Monoclinic Mg3ZnCl8 from first principles

This crystal was modelled from ZnCl2 (I-42d) by replacing 75% of the Zn by Mg in an ordered pattern. Relaxed with PBEsol (GPAW) in place of PBEsol (our DFT code), this cell has proportions that differ by 7%, so its geometry is uncertain.

How was it computed?
We optimised the atoms and lattice with plane-wave PBEsol in our DFT code, keeping the symmetry. We then ran the hybrid HSE06 (VASP) on the result. For comparison we relaxed it with r2SCAN (our DFT code).

Computing times, on virtual CPUs of a shared Intel Xeon server
Method | k-points | One run
PBEsol (our DFT code) | 4×4×3 | 87 s on 1 CPU
r2SCAN (our DFT code) | 4×4×3 | 2 min on 2 CPUs
HSE06 (VASP) | 2×2×2 | not given
DD-r2SCANH (our DFT code) | 2×2×2 | 6 min on 1 CPU
One run is the wall time to compute the 12-atom cell from scratch, at fixed geometry with those k-points, plus any analysis of its bands, orbitals and charges, which differs between methods. One run of DD-r2SCANH (our DFT code) leaves out the run for its permittivity.

Where are the atoms?
{"space_group": "C2 (No. 5)", "abc_angstrom": [8.321, 10.083, 8.351], "angles": [90, 90.06, 90], "sites": [["Cl", "4c", 0.4859, 0.3811, 0.2384], ["Cl", "4c", 0.0118, 0.37, 0.2756], ["Cl", "4c", 0.2736, 0.1198, 0.4923], ["Cl", "4c", 0.2365, 0.1295, 0.0193], ["Mg", "2a", 0, 0.0037, 0], ["Zn", "2b", 0, 0.4956, 0.5], ["Mg", "4c", 0.2546, 0.2499, 0.2592]]}

What does the calculation predict?
Property | PBEsol | HSE06 | r2SCAN
Band gap (eV) | 4.88 | 6.46 | 5.59
Formation energy (eV/atom) | −1.656 | n/a | −1.889
Volume per atom (Å³) | 29.19 | n/a | 28.12
Mean static permittivity | 4.3 | n/a | 4.2
Bulk modulus (GPa) | 4 | n/a | 7
Harmonic-mean electron mass (m_e) | 0.483 | n/a | 0.486

In PBEsol the gap is direct in this ordered cell; the valence edge is mainly Cl p. In GPAW, PBEsol gives a volume per atom of 27.78 Å³. The hybrid DD-r2SCANH in our DFT code disagrees on the band gap, giving 8.88 eV.

What is known of its stability?
At 0 K, PBEsol finds no imaginary vibration at the zone centre.